Relaxed structures: Ti2BN

Shear strain was applied to Ti2BN between [100] and [010]. The strain is the decrease of the right angle between them, in hundredths of a radian. Indices refer to the conventional cell of the ordered crystal (Cmcm). Only the atoms relaxed in the strained cells.

Ti2BN (Cmcm), relaxed in BEEF-vdW (VASP):
{"group": "Cmcm", "cell": {"a": 3.147, "b": 17.199, "c": 3.016}, "sites": [["B", "4c", 0, 0.4724, 0.25], ["N", "4c", 0, 0.189, 0.25], ["Ti", "4c", 0, 0.0719, 0.25], ["Ti", "4c", 0, 0.3079, 0.25]]}

Ti2BN (Cmcm), relaxed in r2SCAN+D3(BJ)-ATM (our DFT code):
{"group": "Cmcm", "cell": {"a": 3.13, "b": 17.053, "c": 3.0}, "sites": [["B", "4c", 0, 0.472, 0.75], ["N", "4c", 0, 0.1891, 0.75], ["Ti", "4c", 0, 0.072, 0.75], ["Ti", "4c", 0, 0.3079, 0.75]]}

Ti2BN (Cmcm), relaxed in HSE06 (our DFT code):
{"group": "Cmcm", "cell": {"a": 3.132, "b": 16.953, "c": 2.996}, "sites": [["B", "4c", 0, 0.4715, 0.25], ["N", "4c", 0, 0.1886, 0.25], ["Ti", "4c", 0, 0.0721, 0.25], ["Ti", "4c", 0, 0.3073, 0.25]]}

Ti2BN (Cmcm), +0.75% shear strain between [100] and [010], relaxed in r2SCAN (our DFT code):
{"group": "P2_1/m", "cell": {"a": 3.138, "b": 3.008, "c": 8.683, "beta": 99.98}, "sites": [["B", "2e", 0.4727, 0.25, 0.9442], ["N", "2e", 0.1886, 0.25, 0.3782], ["Ti", "2e", 0.0704, 0.25, 0.1441], ["Ti", "2e", 0.3082, 0.25, 0.6155]]}

Ti2BN (Cmcm), +0.75% shear strain between [100] and [010], relaxed in PBEsol (our DFT code):
{"group": "P2_1/m", "cell": {"a": 3.106, "b": 2.988, "c": 8.667, "beta": 99.89}, "sites": [["B", "2e", 0.4732, 0.25, 0.9451], ["N", "2e", 0.1887, 0.25, 0.3782], ["Ti", "2e", 0.0706, 0.25, 0.1446], ["Ti", "2e", 0.3078, 0.25, 0.6148]]}

Ti2BN (Cmcm), +0.75% shear strain between [100] and [010], relaxed in HSE06 (our DFT code):
{"group": "P2_1/m", "cell": {"a": 3.132, "b": 2.996, "c": 8.608, "beta": 100.05}, "sites": [["B", "2e", 0.4721, 0.25, 0.9429], ["N", "2e", 0.188, 0.25, 0.3772], ["Ti", "2e", 0.0705, 0.25, 0.1442], ["Ti", "2e", 0.308, 0.25, 0.6147]]}

Ti2BN (Cmcm), +1.5% shear strain between [100] and [010], relaxed in r2SCAN (our DFT code):
{"group": "P2_1/m", "cell": {"a": 3.138, "b": 3.008, "c": 8.672, "beta": 99.56}, "sites": [["B", "2e", 0.4734, 0.25, 0.9442], ["N", "2e", 0.1882, 0.25, 0.3781], ["Ti", "2e", 0.0687, 0.25, 0.1441], ["Ti", "2e", 0.3086, 0.25, 0.6155]]}

Ti2BN (Cmcm), +1.5% shear strain between [100] and [010], relaxed in PBEsol (our DFT code):
{"group": "P2_1/m", "cell": {"a": 3.107, "b": 2.988, "c": 8.655, "beta": 99.48}, "sites": [["B", "2e", 0.4738, 0.25, 0.9451], ["N", "2e", 0.1882, 0.25, 0.3782], ["Ti", "2e", 0.0688, 0.25, 0.1446], ["Ti", "2e", 0.3083, 0.25, 0.6148]]}

Ti2BN (Cmcm), +1.5% shear strain between [100] and [010], relaxed in HSE06 (our DFT code):
{"group": "P2_1/m", "cell": {"a": 3.132, "b": 2.996, "c": 8.597, "beta": 99.64}, "sites": [["B", "2e", 0.4727, 0.25, 0.9429], ["N", "2e", 0.1875, 0.25, 0.3772], ["Ti", "2e", 0.0688, 0.25, 0.1442], ["Ti", "2e", 0.3086, 0.25, 0.6147]]}

Ti2BN (Cmcm), +2.25% shear strain between [100] and [010], relaxed in r2SCAN (our DFT code):
{"group": "P2_1/m", "cell": {"a": 3.138, "b": 3.008, "c": 8.661, "beta": 99.15}, "sites": [["B", "2e", 0.474, 0.25, 0.9442], ["N", "2e", 0.1878, 0.25, 0.3781], ["Ti", "2e", 0.0672, 0.25, 0.1441], ["Ti", "2e", 0.309, 0.25, 0.6155]]}

Ti2BN (Cmcm), +2.25% shear strain between [100] and [010], relaxed in PBEsol (our DFT code):
{"group": "P2_1/m", "cell": {"a": 3.107, "b": 2.988, "c": 8.644, "beta": 99.06}, "sites": [["B", "2e", 0.4744, 0.25, 0.9451], ["N", "2e", 0.1878, 0.25, 0.3782], ["Ti", "2e", 0.0672, 0.25, 0.1447], ["Ti", "2e", 0.3087, 0.25, 0.6148]]}

Ti2BN (Cmcm), +2.25% shear strain between [100] and [010], relaxed in BEEF-vdW (VASP):
{"group": "P2_1/m", "cell": {"a": 3.147, "b": 3.016, "c": 8.708, "beta": 99.12}, "sites": [["B", "2e", 0.4742, 0.25, 0.9447], ["N", "2e", 0.1878, 0.25, 0.3779], ["Ti", "2e", 0.0669, 0.25, 0.1439], ["Ti", "2e", 0.3093, 0.25, 0.6158]]}

Ti2BN (Cmcm), +2.25% shear strain between [100] and [010], relaxed in r2SCAN+D3(BJ)-ATM (our DFT code):
{"group": "P2_1/m", "cell": {"a": 3.13, "b": 3.0, "c": 8.635, "beta": 99.15}, "sites": [["B", "2e", 0.4739, 0.25, 0.9439], ["N", "2e", 0.1879, 0.25, 0.3782], ["Ti", "2e", 0.0672, 0.25, 0.144], ["Ti", "2e", 0.3092, 0.25, 0.6158]]}

Ti2BN (Cmcm), +2.25% shear strain between [100] and [010], relaxed in HSE06 (our DFT code):
{"group": "P2_1/m", "cell": {"a": 3.132, "b": 2.996, "c": 8.585, "beta": 99.22}, "sites": [["B", "2e", 0.4734, 0.25, 0.943], ["N", "2e", 0.1869, 0.25, 0.3771], ["Ti", "2e", 0.0672, 0.25, 0.1442], ["Ti", "2e", 0.3092, 0.25, 0.6147]]}
